Relaxed structures: MnP4

In MnP4, a fraction x of the P atoms was replaced by As. Every composition used one cell of 10 atoms with 8 of these sites, and the atoms and the lattice relaxed.

Mn2As3P5 (P1), relaxed in PBEsol (our DFT code):
10
Lattice="-5.2231 0.0184 -0.0393 0.4522 -2.1809 5.5048 2.5984 5.3568 0.0036" pbc="T T T"
As -1.548 4.342 0.894
As 1.127 2.274 1.094
Mn -0.487 0.638 1.279
P 0.588 4.491 1.706
P -1.91 2.264 1.945
P -0.194 0.92 3.551
P -2.803 -1.233 3.776
Mn -1.716 2.516 4.194
P -3.28 0.921 4.324
As -0.638 -1.161 4.583

Mn2As3P5 (P1), relaxed in HSE06 (our DFT code):
10
Lattice="-5.2291 0.0104 -0.0339 0.4436 -2.1883 5.515 2.6098 5.3786 0.0001" pbc="T T T"
As -1.555 4.354 0.906
As 1.131 2.303 1.089
Mn -0.489 0.644 1.271
P 0.572 4.499 1.703
P -1.93 2.293 1.933
P -0.181 0.898 3.574
P -2.782 -1.233 3.787
Mn -1.716 2.522 4.212
P -3.293 0.89 4.349
As -0.635 -1.165 4.58

Mn2As5P3 (P1), relaxed in PBEsol (our DFT code):
10
Lattice="-5.3388 0.019 -0.0364 0.4583 -2.2168 5.6125 2.6558 5.4459 0.0024" pbc="T T T"
As -1.602 4.424 0.91
As 1.147 2.328 1.108
Mn -0.507 0.656 1.273
P 0.602 4.583 1.659
P -1.975 2.309 1.99
As -0.181 0.928 3.633
As -2.86 -1.262 3.846
Mn -1.809 2.533 4.305
P -3.312 0.971 4.476
As -0.626 -1.23 4.693

Mn2As5P3 (P1), relaxed in BLYP+U (VASP):
10
Lattice="-5.6237 -0.0286 -0.0041 0.4266 -2.3207 5.9021 2.8472 5.7749 0.0009" pbc="T T T"
As -1.676 4.638 1.016
As 1.251 2.533 1.152
Mn -0.543 0.696 1.323
P 0.568 4.798 1.775
P -2.13 2.501 2.062
As -0.163 0.952 3.853
As -2.96 -1.329 4.086
Mn -1.896 2.669 4.576
P -3.543 0.937 4.748
As -0.658 -1.266 4.905

Mn2As5P3 (P1), relaxed in MS0 (VASP):
10
Lattice="-5.3692 0.011 -0.0243 0.4445 -2.2318 5.6485 2.6793 5.4891 -0.0035" pbc="T T T"
As -1.617 4.451 0.929
As 1.154 2.366 1.105
Mn -0.5 0.669 1.273
P 0.573 4.589 1.685
P -2.008 2.357 1.981
As -0.183 0.924 3.661
As -2.862 -1.275 3.894
Mn -1.805 2.556 4.34
P -3.356 0.938 4.523
As -0.622 -1.233 4.713

Mn2As5P3 (P1), relaxed in r2SCAN+rVV10 (our DFT code):
10
Lattice="-5.358 0.0178 -0.0273 0.4496 -2.2124 5.6422 2.6666 5.4661 0.0097" pbc="T T T"
As -1.613 4.449 0.933
As 1.146 2.358 1.114
Mn -0.517 0.666 1.283
P 0.582 4.601 1.685
P -2.007 2.343 1.996
As -0.175 0.924 3.664
As -2.851 -1.263 3.88
Mn -1.816 2.545 4.34
P -3.33 0.963 4.513
As -0.627 -1.229 4.715

Mn2As5P3 (P1), relaxed in r2SCANh (our DFT code):
10
Lattice="-5.3529 0.0138 -0.0256 0.4458 -2.2147 5.6379 2.6682 5.4692 0.0066" pbc="T T T"
As -1.612 4.445 0.934
As 1.148 2.365 1.108
Mn -0.514 0.664 1.277
P 0.576 4.595 1.684
P -2.009 2.349 1.987
As -0.174 0.917 3.664
As -2.842 -1.264 3.88
Mn -1.812 2.545 4.342
P -3.331 0.952 4.512
As -0.624 -1.227 4.707

Mn2As5P3 (P1), relaxed in HSE06 (our DFT code):
10
Lattice="-5.345 0.0105 -0.0298 0.4483 -2.224 5.6229 2.6677 5.4692 -0.0011" pbc="T T T"
As -1.607 4.43 0.924
As 1.155 2.359 1.099
Mn -0.504 0.657 1.266
P 0.58 4.581 1.67
P -1.999 2.342 1.973
As -0.175 0.915 3.65
As -2.841 -1.267 3.868
Mn -1.805 2.544 4.326
P -3.329 0.944 4.494
As -0.621 -1.226 4.689

Mn2As7P (P1), relaxed in r2SCAN (our DFT code):
10
Lattice="-5.469 0.0161 -0.0401 0.4711 -2.2527 5.7574 2.7236 5.5775 0.0199" pbc="T T T"
As -1.676 4.605 0.926
As 1.122 2.361 1.145
Mn -0.498 0.698 1.275
As 0.569 4.681 1.79
As -2.053 2.422 2.02
As -0.206 0.93 3.708
P -2.864 -1.345 4.007
Mn -1.744 2.69 4.439
As -3.367 0.927 4.576
As -0.654 -1.264 4.799

Mn2As7P (P1), relaxed in PBEsol (our DFT code):
10
Lattice="-5.4418 0.0179 -0.0563 0.4868 -2.2555 5.7116 2.7082 5.5407 0.0113" pbc="T T T"
As -1.66 4.571 0.893
As 1.119 2.318 1.133
Mn -0.491 0.683 1.256
As 0.591 4.646 1.767
As -2.022 2.385 1.997
As -0.209 0.93 3.659
P -2.861 -1.354 3.971
Mn -1.726 2.671 4.385
As -3.33 0.932 4.512
As -0.646 -1.267 4.76

Mn2As7P (P1), relaxed in HSE06 (our DFT code):
10
Lattice="-5.4467 0.0053 -0.0462 0.4714 -2.2606 5.7194 2.7236 5.568 0.0085" pbc="T T T"
As -1.661 4.567 0.914
As 1.134 2.351 1.129
Mn -0.49 0.682 1.254
As 0.574 4.652 1.761
As -2.036 2.406 1.992
As -0.2 0.917 3.683
P -2.843 -1.337 3.975
Mn -1.737 2.672 4.406
As -3.355 0.908 4.538
As -0.645 -1.254 4.755

MnAs4 (P-1), relaxed in r2SCAN (our DFT code):
{"group": "P-1", "cell": {"a": 5.535, "b": 6.239, "c": 6.266, "alpha": 68.99, "beta": 63.96, "gamma": 85.66}, "sites": [["As", "2i", 0.1179, 0.6453, 0.5741], ["As", "2i", 0.1239, 0.1631, 0.1131], ["As", "2i", 0.4374, 0.7002, 0.9604], ["As", "2i", 0.4424, 0.1971, 0.4961], ["Mn", "2i", 0.001, 0.2234, 0.7847]]}

MnAs4 (P-1), relaxed in r2SCAN+rVV10 (our DFT code):
{"group": "P-1", "cell": {"a": 5.519, "b": 6.216, "c": 6.244, "alpha": 68.9, "beta": 63.98, "gamma": 85.6}, "sites": [["As", "2i", 0.1182, 0.6452, 0.5736], ["As", "2i", 0.1244, 0.1632, 0.1134], ["As", "2i", 0.4366, 0.7002, 0.9604], ["As", "2i", 0.4421, 0.1973, 0.4969], ["Mn", "2i", 0.0011, 0.2234, 0.785]]}

MnAs4 (P-1), relaxed in HSE06 (our DFT code):
{"group": "P-1", "cell": {"a": 5.512, "b": 6.208, "c": 6.24, "alpha": 68.66, "beta": 64.18, "gamma": 85.65}, "sites": [["As", "2i", 0.1178, 0.6464, 0.5738], ["As", "2i", 0.1222, 0.1648, 0.116], ["As", "2i", 0.4396, 0.7004, 0.9576], ["As", "2i", 0.4445, 0.1965, 0.4964], ["Mn", "2i", 0.0007, 0.2215, 0.7873]]}
